Orthorhombic Ga5Sb3Te3 from first principles

This crystal was built from Al5Sb3Te3 (Pmm2) by replacing Al by Ga.

Method
The geometry is from HSE06 (our DFT code, 420 eV cutoff) under symmetry constraints. Values from r2SCAN (our DFT code), the machine-learned potential PET-MAD-S 1.6 and rMS-RPBEl (VASP) follow a separate relaxation.

Computing times, on virtual CPUs of a shared AMD EPYC server
Method | k-points | One run
HSE06 (our DFT code) | 6×2×4 | 85 s on 4 CPUs
r2SCAN (our DFT code) | 6×2×4 | 92 s on 1 CPU
rMS-RPBEl (VASP) | 6×2×4 | not given
sX-LDA (VASP) | 4×1×3 | not given
PET-MAD-S 1.6 | n/a | under 1 s on 1 CPU
One run is the wall time to compute the 11-atom cell from scratch, at fixed geometry with those k-points, plus any analysis of its bands, orbitals and charges, which differs between methods.

Spin-orbit coupling is left out of the properties listed below, though the crystal holds Sb and Te. rMS-RPBEl is a regularised meta-GGA “made simple”, meant for molecules on metals. rMS-RPBEl typically makes a semiconductor's gap 0.8 eV too narrow.

Structure
The crystal is orthorhombic, Pmm2 (No. 25), with a = 4.285 Å, b = 12.854 Å, c = 6.124 Å. Its sites are Ga 1a (0, 0, 0.002), 2g (0, 0.3396, 0.011), 2h (1/2, 0.1684, 0.505); Sb 1c (1/2, 0, 0.255), 2g (0, 0.1709, 0.759); Te 1b (0, 1/2, 0.761), 2h (1/2, 0.3442, 0.280).

Properties
Property | Method and value
Band gap (eV) | HSE06 gives 0.69, r2SCAN gives 0.30, rMS-RPBEl gives 0.12
Formation energy (eV/atom) | HSE06 gives −0.319, r2SCAN gives −0.302, PET-MAD-S 1.6 gives −0.313, rMS-RPBEl gives −0.211
Volume per atom (Å³) | HSE06 gives 30.67, r2SCAN gives 30.57, PET-MAD-S 1.6 gives 30.55, rMS-RPBEl gives 31.60
Bulk modulus (GPa) | PET-MAD-S 1.6 gives 36
Harmonic-mean electron mass (m_e) | r2SCAN gives 0.161
Harmonic-mean hole mass (m_e) | r2SCAN gives 0.35
Shear modulus (GPa) | PET-MAD-S 1.6 gives 22

In HSE06 the gap is indirect. Local-orbital PBEsol in the program CP2K has no result, as it failed a test of convergence. mBJ in the program VASP has no result, as it failed a test of convergence.

Stability
At 0 K, PBEsol in our DFT code finds no imaginary vibration at the zone centre.